Relaxed structures: La2Co2Si

In La2Co2Si, every Si atom was replaced by Ga or Ge. Each began in the structure of La2Co2Si, and the atoms and the lattice relaxed within its symmetry.

La2Co2Si (R-3m), relaxed in PBEsol (our DFT code):
{"group": "R-3m", "cell": {"a": 3.901, "c": 25.748}, "sites": [["Co", "6c", 0, 0, 0.3105], ["La", "6c", 0, 0, 0.4227], ["Si", "3a", 0, 0, 0]]}

La2Co2Si (R-3m), relaxed in r2SCAN+rVV10 (our DFT code):
{"group": "R-3m", "cell": {"a": 3.91, "c": 25.811}, "sites": [["Co", "6c", 0, 0, 0.3111], ["La", "6c", 0, 0, 0.4239], ["Si", "3a", 0, 0, 0]]}

La2Co2Si (R-3m), relaxed in HSE06 (our DFT code):
{"group": "R-3m", "cell": {"a": 3.988, "c": 26.302}, "sites": [["Co", "6c", 0, 0, 0.3123], ["La", "6c", 0, 0, 0.4173], ["Si", "3a", 0, 0, 0]]}

La2Co2Si (R-3m), relaxed in LDA (CP2K):
{"group": "R-3m", "cell": {"a": 3.863, "c": 25.527}, "sites": [["Co", "6c", 0, 0, 0.3109], ["La", "6c", 0, 0, 0.4248], ["Si", "3a", 0, 0, 0]]}

La2Co2Ga (R-3m), unstable to distortion according to a learned potential, relaxed in PBEsol (our DFT code):
{"group": "R-3m", "cell": {"a": 4.069, "c": 25.562}, "sites": [["Co", "6c", 0, 0, 0.3114], ["Ga", "3a", 0, 0, 0], ["La", "6c", 0, 0, 0.4189]]}

La2Co2Ga (R-3m), unstable to distortion according to a learned potential, relaxed in r2SCAN+rVV10 (our DFT code):
{"group": "R-3m", "cell": {"a": 4.068, "c": 25.641}, "sites": [["Co", "6c", 0, 0, 0.3119], ["Ga", "3a", 0, 0, 0], ["La", "6c", 0, 0, 0.4207]]}

La2Co2Ga (R-3m), unstable to distortion according to a learned potential, relaxed in HSE06 (our DFT code):
{"group": "R-3m", "cell": {"a": 4.205, "c": 26.028}, "sites": [["Co", "6c", 0, 0, 0.3143], ["Ga", "3a", 0, 0, 0], ["La", "6c", 0, 0, 0.4134]]}

La2Co2Ga (R-3m), unstable to distortion according to a learned potential, relaxed in LDA (CP2K):
{"group": "R-3m", "cell": {"a": 4.003, "c": 25.083}, "sites": [["Co", "6c", 0, 0, 0.3111], ["Ga", "3a", 0, 0, 0], ["La", "6c", 0, 0, 0.4229]]}

La2Co2Ge (R-3m), relaxed in PBEsol (our DFT code):
{"group": "R-3m", "cell": {"a": 3.991, "c": 25.756}, "sites": [["Co", "6c", 0, 0, 0.3102], ["Ge", "3a", 0, 0, 0], ["La", "6c", 0, 0, 0.4214]]}

La2Co2Ge (R-3m), relaxed in r2SCAN+rVV10 (our DFT code):
{"group": "R-3m", "cell": {"a": 3.998, "c": 25.813}, "sites": [["Co", "6c", 0, 0, 0.3108], ["Ge", "3a", 0, 0, 0], ["La", "6c", 0, 0, 0.4228]]}

La2Co2Ge (R-3m), relaxed in HSE06 (our DFT code):
{"group": "R-3m", "cell": {"a": 4.101, "c": 26.345}, "sites": [["Co", "6c", 0, 0, 0.3122], ["Ge", "3a", 0, 0, 0], ["La", "6c", 0, 0, 0.4151]]}

La2Co2Ge (R-3m), relaxed in LDA (CP2K):
{"group": "R-3m", "cell": {"a": 3.941, "c": 25.485}, "sites": [["Co", "6c", 0, 0, 0.3105], ["Ge", "3a", 0, 0, 0], ["La", "6c", 0, 0, 0.4239]]}

La2Co2Ga (R-3m), held on the lattice of La2Co2Si, relaxed in r2SCAN (our DFT code):
{"group": "R-3m", "cell": {"a": 3.93, "c": 26.189}, "sites": [["Co", "6c", 0, 0, 0.3086], ["Ga", "3a", 0, 0, 0], ["La", "6c", 0, 0, 0.4237]]}

La2Co2Ga (R-3m), held on the lattice of La2Co2Si, relaxed in PBEsol (our DFT code):
{"group": "R-3m", "cell": {"a": 3.901, "c": 25.75}, "sites": [["Co", "6c", 0, 0, 0.3075], ["Ga", "3a", 0, 0, 0], ["La", "6c", 0, 0, 0.424]]}

La2Co2Ga (R-3m), held on the lattice of La2Co2Si, relaxed in r2SCAN+rVV10 (our DFT code):
{"group": "R-3m", "cell": {"a": 3.91, "c": 25.812}, "sites": [["Co", "6c", 0, 0, 0.3082], ["Ga", "3a", 0, 0, 0], ["La", "6c", 0, 0, 0.4252]]}

La2Co2Ga (R-3m), held on the lattice of La2Co2Si, relaxed in HSE06 (our DFT code):
{"group": "R-3m", "cell": {"a": 3.989, "c": 26.304}, "sites": [["Co", "6c", 0, 0, 0.3102], ["Ga", "3a", 0, 0, 0], ["La", "6c", 0, 0, 0.4193]]}

La2Co2Ga (R-3m), held on the lattice of La2Co2Si, relaxed in LDA (CP2K):
{"group": "R-3m", "cell": {"a": 3.863, "c": 25.526}, "sites": [["Co", "6c", 0, 0, 0.3078], ["Ga", "3a", 0, 0, 0], ["La", "6c", 0, 0, 0.4258]]}
